Relaxed structures: La2IrRhB2N2

Films of La2IrRhB2N2 with (001) faces were cut to different thicknesses. Each has the bulk's composition, and bare surfaces. The in-plane lattice was held at the bulk's, and all atoms relaxed.

La2IrRhB2N2 (P-4m2), relaxed in PBEsol:
{"group": "P-4m2", "cell": {"a": 3.838, "c": 7.5}, "sites": [["B", "2g", 0, 0.5, 0.8547], ["Ir", "1b", 0.5, 0.5, 0], ["La", "2g", 0, 0.5, 0.3288], ["N", "2g", 0, 0.5, 0.6577], ["Rh", "1a", 0, 0, 0]]}

The (001) surface of La2IrRhB2N2 (P-4m2), 7.5 Å film, relaxed in r2SCAN:
8
Lattice="3.8789 0 0 0 3.8789 0 0 0 18.1346" pbc="T T F"
N 0 1.939 6.521
La 1.939 0 6.64
B 0 1.939 7.974
Rh 0 0 9.067
Ir 1.939 1.939 9.067
B 1.939 0 10.161
La 0 1.939 11.495
N 1.939 0 11.614

The (001) surface of La2IrRhB2N2 (P-4m2), 7.5 Å film, relaxed in PBEsol:
8
Lattice="3.8382 0 0 0 3.8382 0 0 0 18.1346" pbc="T T F"
N 0 1.919 6.507
La 1.919 0 6.641
B 0 1.919 7.964
Rh 0 0 9.067
Ir 1.919 1.919 9.067
B 1.919 0 10.171
La 0 1.919 11.493
N 1.919 0 11.627

The (001) surface of La2IrRhB2N2 (P-4m2), 15.0 Å film, relaxed in r2SCAN:
16
Lattice="3.8789 0 0 0 3.8789 0 0 0 25.6345" pbc="T T F"
N 0 1.939 6.5
La 1.939 0 6.632
B 0 1.939 7.952
Rh 0 0 9.053
Ir 1.939 1.939 9.053
B 1.939 0 10.139
La 0 1.939 11.522
N 1.939 0 11.612
N 0 1.939 14.022
La 1.939 0 14.113
B 0 1.939 15.496
Rh 0 0 16.581
Ir 1.939 1.939 16.581
B 1.939 0 17.682
La 0 1.939 19.003
N 1.939 0 19.134

The (001) surface of La2IrRhB2N2 (P-4m2), 15.0 Å film, relaxed in PBEsol:
16
Lattice="3.8382 0 0 0 3.8382 0 0 0 25.6345" pbc="T T F"
N 0 1.919 6.5
La 1.919 0 6.64
B 0 1.919 7.957
Rh 0 0 9.062
Ir 1.919 1.919 9.062
B 1.919 0 10.154
La 0 1.919 11.534
N 1.919 0 11.63
N 0 1.919 14.005
La 1.919 0 14.1
B 0 1.919 15.48
Rh 0 0 16.572
Ir 1.919 1.919 16.572
B 1.919 0 17.678
La 0 1.919 18.995
N 1.919 0 19.134

The (001) surface of La2IrRhB2N2 (P-4m2), 22.5 Å film, relaxed in r2SCAN:
24
Lattice="3.8789 0 0 0 3.8789 0 0 0 33.1343" pbc="T T F"
N 0 1.939 6.501
La 1.939 0 6.626
B 0 1.939 7.955
Rh 0 0 9.048
Ir 1.939 1.939 9.048
B 1.939 0 10.129
La 0 1.939 11.515
N 1.939 0 11.606
N 0 1.939 14.009
La 1.939 0 14.111
B 0 1.939 15.488
Rh 0 0 16.567
Ir 1.939 1.939 16.567
B 1.939 0 17.646
La 0 1.939 19.023
N 1.939 0 19.125
N 0 1.939 21.529
La 1.939 0 21.619
B 0 1.939 23.005
Rh 0 0 24.086
Ir 1.939 1.939 24.086
B 1.939 0 25.179
La 0 1.939 26.508
N 1.939 0 26.633

The (001) surface of La2IrRhB2N2 (P-4m2), 22.5 Å film, relaxed in PBEsol:
24
Lattice="3.8382 0 0 0 3.8382 0 0 0 33.1343" pbc="T T F"
N 0 1.919 6.508
La 1.919 0 6.644
B 0 1.919 7.965
Rh 0 0 9.066
Ir 1.919 1.919 9.066
B 1.919 0 10.157
La 0 1.919 11.537
N 1.919 0 11.633
N 0 1.919 14.001
La 1.919 0 14.105
B 0 1.919 15.481
Rh 0 0 16.567
Ir 1.919 1.919 16.567
B 1.919 0 17.654
La 0 1.919 19.03
N 1.919 0 19.133
N 0 1.919 21.501
La 1.919 0 21.597
B 0 1.919 22.977
Rh 0 0 24.069
Ir 1.919 1.919 24.068
B 1.919 0 25.169
La 0 1.919 26.491
N 1.919 0 26.626
